Computed properties of Fe3PtNi2 (C2/m)

The starting structure is that of NiFe (P4/mmm), with 1/3 of the Ni replaced by Pt in one ordered arrangement.

PBE: plane-wave DFT (VASP), gave the structure
PET-OMat-S: machine-learned potential, relaxed for itself

Computing times, on virtual CPUs of a shared server
Method | k-points | One run
PBE (VASP) | 12×12×8 | 2.8 min on 8 CPUs
PET-OMat-S | n/a | under 1 s on 1 CPU
One run is the wall time to compute the 6-atom cell from scratch, at fixed geometry with those k-points, plus any analysis of its bands, orbitals and charges, which differs between methods.

The density of states is a broadened average over interpolated bands, and can be 20% or more from the value at the Fermi level itself. The spins were started parallel, and another order may lie lower.

data_Fe3PtNi2
_symmetry_space_group_name_H-M 'C2/m'
_symmetry_Int_Tables_number 12
_cell_length_a 8.217
_cell_length_b 3.642
_cell_length_c 5.188
_cell_angle_alpha 90
_cell_angle_beta 108.97
_cell_angle_gamma 90
loop_
_atom_site_label
_atom_site_fract_x
_atom_site_fract_y
_atom_site_fract_z
Fe1 0.3345 0 0.1783
Fe2 0 0 0.5
Ni1 0.3293 0 0.6589
Pt1 0 0 0

Property | PBE | PET-OMat-S
Formation energy (eV/atom) | −0.128 | −0.129
Spin moment per atom (μB) | 1.63 | n/a
Volume per atom (Å³) | 12.24 | 12.15
Bulk modulus (GPa) | n/a | 169
Density of states at E_F (states/eV per atom) | 0.62 | n/a

It has no band gap in PBE, and the states at the Fermi level are mainly Fe d and Ni d.

At 0 K, PET-OMat-S finds no imaginary vibration in a supercell of 48 atoms.